Relaxed structures: TaNbAsP

Films of TaNbAsP with (100) faces were cut to different thicknesses. Each has the bulk's composition, and bare surfaces. Indices refer to the conventional cell of the ordered crystal (Imm2). The in-plane lattice was held at the bulk's, and all atoms relaxed.

The (100) surface of TaNbAsP (Imm2), 5.1 Å film, relaxed in PBE:
12
Lattice="11.5886 0 0 0 3.4333 0 0 0 16.3736" pbc="T T F"
As 1.824 0 6.334
Nb 9.088 0 6.528
P 4.714 1.717 6.606
Ta 11.414 1.717 6.56
Ta 5.656 0 8.187
P 10.766 0 8.187
Nb 2.799 1.717 8.187
As 7.842 1.717 8.187
Nb 9.088 0 9.845
P 4.714 1.717 9.767
Ta 11.414 1.717 9.813
As 1.824 0 10.04

The (100) surface of TaNbAsP (Imm2), 6.7 Å film, relaxed in PBE:
16
Lattice="11.5886 0 0 0 3.4333 0 0 0 18.0604" pbc="T T F"
As 1.739 0 6.334
P 4.763 1.717 6.395
Nb 9.099 0 6.648
Ta 11.401 1.717 6.808
Ta 5.735 0 7.963
Nb 2.901 1.717 8.007
As 7.818 1.717 8.134
P 10.64 0 8.467
P 4.846 1.717 9.593
As 2.024 0 9.926
Nb 8.696 0 10.053
Ta 11.529 1.717 10.097
Ta 5.606 0 11.253
Nb 3.305 1.717 11.413
P 10.557 0 11.665
As 7.533 1.717 11.726

The (100) surface of TaNbAsP (Imm2), 8.4 Å film, relaxed in PBE:
20
Lattice="11.5886 0 0 0 3.4333 0 0 0 19.7472" pbc="T T F"
As 1.783 0 6.342
Nb 9.092 0 6.523
P 4.834 1.717 6.564
Ta 11.405 1.717 6.637
Nb 2.912 1.717 8.071
As 7.761 1.717 8.064
Ta 5.679 0 8.205
P 10.648 0 8.303
As 1.987 0 9.874
Nb 8.699 0 9.874
Ta 0.004 1.717 9.874
P 4.731 1.717 9.874
P 10.648 0 11.444
Ta 5.679 0 11.542
Nb 2.912 1.717 11.677
As 7.761 1.717 11.683
Ta 11.405 1.717 13.11
Nb 9.092 0 13.224
P 4.834 1.717 13.183
As 1.783 0 13.406

The (100) surface of TaNbAsP (Imm2), 10.1 Å film, relaxed in PBE:
24
Lattice="11.5886 0 0 0 3.4333 0 0 0 21.4339" pbc="T T F"
As 1.792 0 6.314
P 4.813 1.717 6.51
Nb 9.121 0 6.572
Ta 11.423 1.717 6.713
Nb 2.899 1.717 8.031
Ta 5.689 0 8.117
As 7.78 1.717 8.067
P 10.68 0 8.369
As 1.945 0 9.837
P 4.763 1.717 9.795
Nb 8.704 0 9.889
Ta 11.535 1.717 10.012
Ta 5.741 0 11.422
Nb 2.909 1.717 11.545
P 10.557 0 11.639
As 7.74 1.717 11.597
P 4.885 1.717 13.065
Ta 11.483 1.717 13.317
As 1.986 0 13.367
Nb 8.693 0 13.403
Ta 5.629 0 14.721
P 10.607 0 14.924
Nb 3.327 1.717 14.862
As 7.587 1.717 15.12
